Relaxed structures: Sc8In2Ga2ON11

A second O atom was put on N sites at different distances from the first, in O-doped Sc4InGaN6. All runs used one cell of 24 atoms, in which the atoms and the lattice relaxed.

Sc8In2Ga2ON11 (Cm), relaxed in r2SCAN:
{"group": "Cm", "cell": {"a": 11.026, "b": 6.324, "c": 9.45, "beta": 124.85}, "sites": [["Ga", "2a", 0.0021, 0.5, 0.3315], ["Ga", "2a", 0.497, 0.5, 0.3245], ["In", "2a", 0.0018, 0, 0.6672], ["In", "2a", 0.4911, 0, 0.6611], ["N", "2a", 0.2409, 0, 0.4952], ["N", "2a", 0.2456, 0.5, 0.4974], ["N", "2a", 0.2478, 0, 0.1652], ["N", "2a", 0.252, 0.5, 0.1684], ["N", "2a", 0.2556, 0, 0.8365], ["N", "4b", 0.0009, 0.2558, 0.4895], ["N", "4b", 0.0013, 0.2508, 0.8396], ["N", "4b", 0.4993, 0.2513, 0.1727], ["O", "2a", 0.2584, 0.5, 0.8391], ["Sc", "2a", 0.0003, 0.5, 0.0028], ["Sc", "2a", 0.005, 0, 0.0059], ["Sc", "4b", 0.2463, 0.2469, 0.6603], ["Sc", "4b", 0.2501, 0.2512, 0.333], ["Sc", "4b", 0.2532, 0.2466, 0.0076]]}

Sc8In2Ga2ON11 (Cm), relaxed in PBEsol:
{"group": "Cm", "cell": {"a": 10.974, "b": 6.293, "c": 9.398, "beta": 124.78}, "sites": [["Ga", "2a", 0.0032, 0.5, 0.6755], ["Ga", "2a", 0.4991, 0.5, 0.6701], ["In", "2a", 0.0094, 0, 0.339], ["In", "2a", 0.4979, 0, 0.3324], ["N", "2a", 0.2435, 0, 0.1629], ["N", "2a", 0.2491, 0.5, 0.8321], ["N", "2a", 0.2527, 0, 0.8351], ["N", "2a", 0.2541, 0.5, 0.5025], ["N", "2a", 0.2594, 0, 0.5049], ["N", "4b", 0.0008, 0.2514, 0.8282], ["N", "4b", 0.4983, 0.2507, 0.1593], ["N", "4b", 0.499, 0.2559, 0.5112], ["O", "2a", 0.2405, 0.5, 0.1601], ["Sc", "2a", 0.4949, 0, 0.9937], ["Sc", "2a", 0.4994, 0.5, 0.9966], ["Sc", "4b", 0.2471, 0.2469, 0.993], ["Sc", "4b", 0.25, 0.2513, 0.6668], ["Sc", "4b", 0.2533, 0.2472, 0.3391]]}

Sc8In2Ga2ON11 (Cm), relaxed in r2SCAN+rVV10:
{"group": "Cm", "cell": {"a": 10.997, "b": 6.311, "c": 9.43, "beta": 124.86}, "sites": [["Ga", "2a", 0.0029, 0.5, 0.6753], ["Ga", "2a", 0.4984, 0.5, 0.6689], ["In", "2a", 0.0088, 0, 0.3389], ["In", "2a", 0.4982, 0, 0.3329], ["N", "2a", 0.2444, 0, 0.1635], ["N", "2a", 0.2479, 0.5, 0.8316], ["N", "2a", 0.2518, 0, 0.8345], ["N", "2a", 0.2545, 0.5, 0.5027], ["N", "2a", 0.2592, 0, 0.5049], ["N", "4b", 0.0007, 0.2514, 0.8274], ["N", "4b", 0.4987, 0.2508, 0.1604], ["N", "4b", 0.4991, 0.2557, 0.5105], ["O", "2a", 0.2418, 0.5, 0.1611], ["Sc", "2a", 0.495, 0, 0.994], ["Sc", "2a", 0.4995, 0.5, 0.9969], ["Sc", "4b", 0.2468, 0.2467, 0.9927], ["Sc", "4b", 0.2499, 0.2512, 0.6669], ["Sc", "4b", 0.2536, 0.247, 0.3395]]}

Sc4InGaON5 (P1), close pair, relaxed in r2SCAN:
24
Lattice="-0.0016 -6.3259 -0.0038 5.5004 -3.1616 -0.0274 -0.035 3.1675 7.776" pbc="T T T"
Sc 5.492 -6.302 0.044
Sc 2.778 -4.764 0.034
Sc 2.739 -1.553 0.061
Sc 0.013 -0.016 0.053
N 3.7 -6.328 1.314
N 0.892 -4.738 1.306
N 3.705 -3.152 1.34
N 0.918 -1.585 1.292
Ga 4.563 -7.886 2.473
Ga 4.577 -4.727 2.523
Sc 1.818 -6.315 2.578
Sc 1.837 -3.173 2.56
N 5.382 -6.299 3.749
N 5.43 -3.22 3.819
N 2.736 -4.753 3.893
N 2.8 -1.574 3.856
Sc 3.663 -6.343 5.082
In 0.839 -4.712 5.133
Sc 3.639 -3.144 5.13
In 0.931 -1.623 5.086
O 4.506 -4.737 6.494
N 1.807 -3.14 6.509
N 4.525 -1.58 6.478
O 1.844 0.003 6.548

Sc4InGaON5 (P1), close pair, relaxed in PBEsol:
24
Lattice="-0.0015 -6.2953 -0.0052 5.476 -3.1464 -0.0316 -0.04 3.1539 7.7409" pbc="T T T"
Sc 5.469 -6.273 0.037
Sc 2.765 -4.74 0.033
Sc 2.728 -1.546 0.06
Sc 0.014 -0.015 0.051
N 3.679 -6.298 1.298
N 0.897 -4.715 1.294
N 3.682 -3.137 1.322
N 0.92 -1.577 1.28
Ga 4.541 -7.856 2.461
Ga 4.548 -4.708 2.5
Sc 1.826 -3.156 2.548
Sc 1.808 -6.285 2.564
N 5.353 -6.266 3.723
N 5.396 -3.198 3.788
N 2.79 -1.565 3.834
N 2.724 -4.729 3.87
Sc 3.645 -6.309 5.06
In 0.831 -4.687 5.108
Sc 3.619 -3.128 5.108
In 0.928 -1.613 5.059
O 4.475 -4.711 6.468
N 1.8 -3.125 6.486
N 4.495 -1.571 6.45
O 1.837 0.006 6.528

Sc4InGaON5 (P1), close pair, relaxed in r2SCAN+rVV10:
24
Lattice="-0.0019 -6.3112 -0.0034 5.4851 -3.154 -0.0266 -0.0339 3.1597 7.7577" pbc="T T T"
Sc 5.478 -6.288 0.043
Sc 2.77 -4.752 0.037
Sc 2.732 -1.55 0.06
Sc 0.013 -0.016 0.052
N 3.69 -6.314 1.315
N 0.888 -4.727 1.304
N 3.695 -3.143 1.339
N 0.914 -1.581 1.29
Ga 4.551 -7.869 2.47
Ga 4.564 -4.718 2.517
Sc 1.814 -6.301 2.572
Sc 1.832 -3.165 2.555
N 5.368 -6.284 3.741
N 5.415 -3.211 3.808
N 2.793 -1.571 3.847
N 2.73 -4.742 3.883
Sc 3.652 -6.327 5.076
In 0.837 -4.702 5.12
Sc 3.628 -3.137 5.121
In 0.928 -1.619 5.076
O 4.497 -4.727 6.478
N 1.803 -3.133 6.492
N 4.513 -1.576 6.463
O 1.839 0.002 6.529

Sc4InGaON5 (Cm), far pair, relaxed in r2SCAN:
{"group": "Cm", "cell": {"a": 11.064, "b": 6.299, "c": 9.425, "beta": 124.51}, "sites": [["Ga", "2a", 0.0259, 0.5, 0.3466], ["Ga", "2a", 0.4956, 0.5, 0.3242], ["In", "2a", 0.0037, 0, 0.6676], ["In", "2a", 0.4897, 0, 0.6592], ["N", "2a", 0.2418, 0, 0.4946], ["N", "2a", 0.2487, 0.5, 0.4978], ["N", "2a", 0.2509, 0.5, 0.1679], ["N", "2a", 0.2549, 0, 0.8372], ["N", "4b", 0.0002, 0.2586, 0.4859], ["N", "4b", 0.0009, 0.2495, 0.839], ["N", "4b", 0.4984, 0.2496, 0.1748], ["O", "2a", 0.2352, 0, 0.1575], ["O", "2a", 0.2575, 0.5, 0.841], ["Sc", "2a", 0.4981, 0.5, 0.002], ["Sc", "2a", 0.4993, 0, 0.0036], ["Sc", "4b", 0.2487, 0.2447, 0.6628], ["Sc", "4b", 0.2499, 0.2515, 0.3324], ["Sc", "4b", 0.2511, 0.2488, 0.0055]]}

Sc4InGaON5 (Cm), far pair, relaxed in PBEsol:
{"group": "Cm", "cell": {"a": 11.015, "b": 6.27, "c": 9.376, "beta": 124.5}, "sites": [["Ga", "2a", 0.0041, 0.5, 0.6754], ["Ga", "2a", 0.4755, 0.5, 0.6551], ["In", "2a", 0.011, 0, 0.3408], ["In", "2a", 0.4962, 0, 0.3323], ["N", "2a", 0.244, 0, 0.1621], ["N", "2a", 0.2503, 0.5, 0.8328], ["N", "2a", 0.2513, 0.5, 0.5021], ["N", "2a", 0.2591, 0, 0.5056], ["N", "4b", 0.0001, 0.2415, 0.5148], ["N", "4b", 0.0016, 0.2499, 0.8265], ["N", "4b", 0.4987, 0.2493, 0.1598], ["O", "2a", 0.2412, 0.5, 0.1579], ["O", "2a", 0.264, 0, 0.842], ["Sc", "2a", 0.0004, 0, 0.9962], ["Sc", "2a", 0.0015, 0.5, 0.9975], ["Sc", "4b", 0.2488, 0.249, 0.9946], ["Sc", "4b", 0.2501, 0.2516, 0.6675], ["Sc", "4b", 0.2513, 0.2453, 0.3369]]}

Sc4InGaON5 (Cm), far pair, relaxed in r2SCAN+rVV10:
{"group": "Cm", "cell": {"a": 11.033, "b": 6.287, "c": 9.405, "beta": 124.53}, "sites": [["Ga", "2a", 0.0041, 0.5, 0.6754], ["Ga", "2a", 0.4748, 0.5, 0.6539], ["In", "2a", 0.0101, 0, 0.3406], ["In", "2a", 0.4965, 0, 0.3327], ["N", "2a", 0.2452, 0, 0.1628], ["N", "2a", 0.2491, 0.5, 0.8321], ["N", "2a", 0.2513, 0.5, 0.5021], ["N", "2a", 0.2586, 0, 0.5057], ["N", "4b", 0.0015, 0.2496, 0.8253], ["N", "4b", 0.4991, 0.2494, 0.1609], ["N", "4b", 0.4999, 0.2586, 0.5142], ["O", "2a", 0.2428, 0.5, 0.1594], ["O", "2a", 0.264, 0, 0.8419], ["Sc", "2a", 0.0005, 0, 0.9963], ["Sc", "2a", 0.0018, 0.5, 0.9978], ["Sc", "4b", 0.2489, 0.2488, 0.9946], ["Sc", "4b", 0.25, 0.2514, 0.6676], ["Sc", "4b", 0.2512, 0.245, 0.3371]]}
